Computed properties of Ni5PtCo2 (I4/mmm)

This crystal was modelled from Ni3Fe (Pm-3m) by replacing Fe by Co, then replacing 16.7% of the Ni by Pt in an ordered pattern.

How was it computed?
The geometry is from r2SCAN (our DFT code, 500 eV cutoff) under symmetry constraints. Values from PBEsol (our DFT code) and the machine-learned potential PET-OMat-S follow a separate relaxation.

Computing times, on virtual CPUs of a shared AMD EPYC server
Method | k-points | One run
r2SCAN (our DFT code) | 10×10×10 | 2.8 min on 1 CPU
PBEsol (our DFT code) | 10×10×10 | 80 s on 1 CPU
OFR2 (VASP) | 10×10×10 | not given
HSE06 (our DFT code) | 8×8×8 | 60 s on 16 CPUs
PET-OMat-S | n/a | under 1 s on 1 CPU
PBEsol+DMFT (w2dynamics) | 12×12×12 | not given
One run is the wall time to compute the 8-atom cell from scratch, at fixed geometry with those k-points, plus any analysis of its bands, orbitals and charges, which differs between methods. DMFT's k-points and times are for primitive cells, which can have fewer atoms, and one run covers its bands and all the iterations of its loop.

r2SCAN tends to overstate a metal's moments. The density of states is a broadened average over interpolated bands, and can be 20% or more from the value at the Fermi level itself. Bulk Ni5PtCo2 was computed with parallel spins. At its relaxed geometry under PBEsol, the lower of two antiparallel starts ends about 50 meV per magnetic atom higher, and no other order was tried.

What does the calculation predict?
Property | r2SCAN | PBEsol | PET-OMat-S
Formation energy (eV/atom) | −0.027 | −0.005 | −0.013
Spin moment per atom (μB) | 1.01 | 0.89 | n/a
Volume per atom (Å³) | 11.38 | 11.11 | 11.53
Bulk modulus (GPa) | n/a | 235 | 190
Density of states within 0.4 eV of E_F (states/eV per atom) | 0.95 | 1.36 | n/a
Shear modulus (GPa) | n/a | 114 | 97

It has no band gap in r2SCAN, and the states at the Fermi level are mainly Ni d and Co d. Dynamical mean-field theory (PBEsol+DMFT in w2dynamics; U = 7.3 eV and J = 0.88 eV on Co d; U = 8.5 eV and J = 0.93 eV on Ni d) describes the paramagnet at 600 K. Such results depend on U and J. The paramagnet is a metal whose quasiparticles are damped, so its mass enhancement is rough. It has a mass enhancement of 3.0 and unscreened d moments of up to 1.4 μB.

What is known of its stability?
At 0 K, r2SCAN finds no imaginary vibration at the zone centre. Its r2SCAN energy of mixing from Ni3Co and Pt3Co in the Pm-3m structure is −10 meV/atom.

Where are the atoms?
The crystal is tetragonal (I4/mmm). Its primitive cell in extended XYZ format, in Å:
8
Lattice="-3.5872 0 3.5624 0 -3.5624 3.5624 0 3.5624 3.5624" pbc="T T T"
Co 0 0 0
Co 0 0 3.562
Pt 0 -1.781 1.781
Ni 0 1.781 1.781
Ni -1.794 0 1.781
Ni -1.794 0 5.344
Ni -1.794 1.781 3.562
Ni -1.794 -1.781 3.562